Pb4ZnS3Se2 (I4mm)

This crystal was derived from Pb4CdS3Se2 (I4mm; itself made from PbS by substitution) by replacing Cd by Zn.

How was it computed?
Structure relaxed by r2SCAN in the program VASP. Also run on that structure: the hybrid HSE06 (VASP). Relaxed separately: PBEsol (VASP).

Computing times, on virtual CPUs of a shared Intel Xeon server
Method | k-points | One run
r2SCAN (VASP) | 8×8×8 | 4.2 min on 12 CPUs
PBEsol (VASP) | 8×8×8 | 3.9 min on 2 CPUs
HSE06 (VASP) | 4×4×4 | 23 min on 16 CPUs
One run is the wall time to compute the 10-atom cell from scratch, at fixed geometry with those k-points, plus any analysis of its bands, orbitals and charges, which differs between methods.

A machine-learned potential finds that this structure, once disturbed, distorts and gains at least 32 meV per atom. Spin-orbit coupling is left out of the properties listed below, though the crystal holds Pb. The formation energy's elemental references include the S8 molecule.

What does the calculation predict?
Band gap (eV): r2SCAN gives 0.60, HSE06 gives 0.93, PBEsol gives 0.21
Formation energy (eV/atom): r2SCAN gives −0.612, PBEsol gives −0.479
Volume per atom (Å³): r2SCAN gives 26.32, PBEsol gives 25.13
Harmonic-mean electron mass (m_e): r2SCAN gives 0.243

In r2SCAN the gap is indirect; the valence edge is mainly Se p and Pb s; the conduction edge is mainly Pb p and Zn s.

What is known of its stability?
At 0 K, the machine-learned potential PET-OMat-S finds it unstable, with imaginary vibration at the zone centre (down to 110i cm⁻¹).

Where are the atoms?
The crystal is tetragonal (I4mm). Its primitive cell in POSCAR format:
Pb4ZnS3Se2
1.0
0 -4.2218 0
-4.2218 0 0
2.1109 -2.1109 -14.7692
S Se Zn Pb
3 2 1 4
Direct
0.683 0.317 0.6339
0.3051 0.6949 0.3899
0.8936 0.1064 0.2128
0.1001 0.8999 0.7997
0.5181 0.4819 0.9638
0.6031 0.3969 0.7938
0.0047 0.9953 0.9905
0.1937 0.8063 0.6126
0.7999 0.2001 0.4002
0.3986 0.6014 0.2027